Relaxed structures: Ni2CuIn

The crystal structure of Ni2CuIn was changed from I4/mmm to Pmmm, Fm-3m or P4/mmm. The composition was held, and the atoms and the lattice relaxed within each structure's symmetry.

Ni2CuIn (I4/mmm), relaxed in LDA (VASP):
{"group": "I4/mmm", "cell": {"a": 3.807, "c": 6.826}, "sites": [["Cu", "2a", 0, 0, 0], ["In", "2b", 0, 0, 0.5], ["Ni", "4d", 0, 0.5, 0.25]]}

Ni2CuIn (I4/mmm), relaxed in MS-B86bl (VASP):
{"group": "I4/mmm", "cell": {"a": 3.867, "c": 6.921}, "sites": [["Cu", "2a", 0, 0, 0], ["In", "2b", 0, 0, 0.5], ["Ni", "4d", 0, 0.5, 0.25]]}

Ni2CuIn (I4/mmm), relaxed in SCAN (VASP):
{"group": "I4/mmm", "cell": {"a": 3.842, "c": 6.891}, "sites": [["Cu", "2a", 0, 0, 0], ["In", "2b", 0, 0, 0.5], ["Ni", "4d", 0, 0.5, 0.25]]}

Ni2CuIn (Pmmm), relaxed in PBEsol (our DFT code):
{"group": "Pmmm", "cell": {"a": 2.86, "b": 3.283, "c": 5.456}, "sites": [["Cu", "1f", 0.5, 0.5, 0], ["In", "1h", 0.5, 0.5, 0.5], ["Ni", "2q", 0, 0, 0.2259]]}

Ni2CuIn (Pmmm), relaxed in LDA (VASP):
{"group": "Pmmm", "cell": {"a": 2.844, "b": 3.233, "c": 5.403}, "sites": [["Cu", "1f", 0.5, 0.5, 0], ["In", "1h", 0.5, 0.5, 0.5], ["Ni", "2q", 0, 0, 0.2257]]}

Ni2CuIn (Pmmm), relaxed in MS-B86bl (VASP):
{"group": "Pmmm", "cell": {"a": 2.907, "b": 3.251, "c": 5.497}, "sites": [["Cu", "1f", 0.5, 0.5, 0], ["In", "1h", 0.5, 0.5, 0.5], ["Ni", "2q", 0, 0, 0.2255]]}

Ni2CuIn (Pmmm), relaxed in SCAN (VASP):
{"group": "Pmmm", "cell": {"a": 2.868, "b": 3.264, "c": 5.464}, "sites": [["Cu", "1f", 0.5, 0.5, 0], ["In", "1h", 0.5, 0.5, 0.5], ["Ni", "2q", 0, 0, 0.2254]]}

Ni2CuIn (Fm-3m), unstable to distortion according to a learned potential, relaxed in PBEsol (our DFT code):
{"group": "Fm-3m", "cell": {"a": 5.891}, "sites": [["Cu", "4a", 0, 0, 0], ["In", "4b", 0, 0, 0.5], ["Ni", "8c", 0.25, 0.25, 0.25]]}

Ni2CuIn (Fm-3m), unstable to distortion according to a learned potential, relaxed in LDA (VASP):
{"group": "Fm-3m", "cell": {"a": 5.831}, "sites": [["Cu", "4a", 0, 0, 0], ["In", "4b", 0, 0, 0.5], ["Ni", "8c", 0.25, 0.25, 0.25]]}

Ni2CuIn (Fm-3m), unstable to distortion according to a learned potential, relaxed in MS-B86bl (VASP):
{"group": "Fm-3m", "cell": {"a": 5.92}, "sites": [["Cu", "4a", 0, 0, 0], ["In", "4b", 0, 0, 0.5], ["Ni", "8c", 0.25, 0.25, 0.25]]}

Ni2CuIn (Fm-3m), unstable to distortion according to a learned potential, relaxed in SCAN (VASP):
{"group": "Fm-3m", "cell": {"a": 5.887}, "sites": [["Cu", "4a", 0, 0, 0], ["In", "4b", 0, 0, 0.5], ["Ni", "8c", 0.25, 0.25, 0.25]]}

Ni2CuIn (P4/mmm), relaxed in LDA (VASP):
{"group": "P4/mmm", "cell": {"a": 3.761, "c": 3.498}, "sites": [["Cu", "1a", 0, 0, 0], ["In", "1c", 0.5, 0.5, 0], ["Ni", "2e", 0, 0.5, 0.5]]}

Ni2CuIn (P4/mmm), relaxed in MS-B86bl (VASP):
{"group": "P4/mmm", "cell": {"a": 3.81, "c": 3.56}, "sites": [["Cu", "1a", 0, 0, 0], ["In", "1c", 0.5, 0.5, 0], ["Ni", "2e", 0, 0.5, 0.5]]}

Ni2CuIn (P4/mmm), relaxed in SCAN (VASP):
{"group": "P4/mmm", "cell": {"a": 3.8, "c": 3.523}, "sites": [["Cu", "1a", 0, 0, 0], ["In", "1c", 0.5, 0.5, 0], ["Ni", "2e", 0, 0.5, 0.5]]}
